Ta3ZrNb2Sn2 (Pmm2)

This crystal was built from Ta3Nb3Sn2 (Pmm2; itself made from Nb3Sn by substitution) by replacing 33.3% of the Nb by Zr in an ordered pattern.

Method
We optimised the atoms and lattice with plane-wave PBEsol in Quantum ESPRESSO, keeping the symmetry. We then ran LAK (VASP) on the result. For comparison we relaxed it with the machine-learned potential PET-MAD-S 1.6.

Computing times, on virtual CPUs of a shared server
Method | k-points | One run
PBEsol (Quantum ESPRESSO) | 7×7×7 | 3.4 min on 8 CPUs
LAK (VASP) | 7×7×7 | not given
PET-MAD-S 1.6 | n/a | under 1 s on 1 CPU
One run is the wall time to compute the 8-atom cell from scratch, at fixed geometry with those k-points, plus any analysis of its bands, orbitals and charges, which differs between methods.

The density of states is a broadened average over interpolated bands, and can be 20% or more from the value at the Fermi level itself.

Structure
The crystal is orthorhombic, Pmm2 (No. 25), with a = 5.266 Å, b = 5.372 Å, c = 5.278 Å. Its sites are Zr 1b (0, 1/2, 0.752); Nb 2e (0.260, 0, 0.496); Sn 1a (0, 0, 0.000), 1d (1/2, 1/2, 0.502); Ta 1b (0, 1/2, 0.243), 2h (1/2, 0.251, 0.006).

Stability
At 0 K, PET-MAD-S 1.6 finds no imaginary vibration in a supercell of 64 atoms. Its PBEsol energy of mixing from Ta3Nb3Sn2 and Ta3Zr3Sn2 in the Pmm2 structure is +20 meV/atom.

Properties
Formation energy (eV/atom): PBEsol gives −0.144, PET-MAD-S 1.6 gives −0.163
Volume per atom (Å³): PBEsol gives 18.66, PET-MAD-S 1.6 gives 19.16
Bulk modulus (GPa): PET-MAD-S 1.6 gives 139
Density of states within 0.4 eV of E_F (states/eV per atom): PBEsol gives 1.08, LAK gives 0.96

It has no band gap in PBEsol, and the states at the Fermi level are mainly Ta d and Nb d.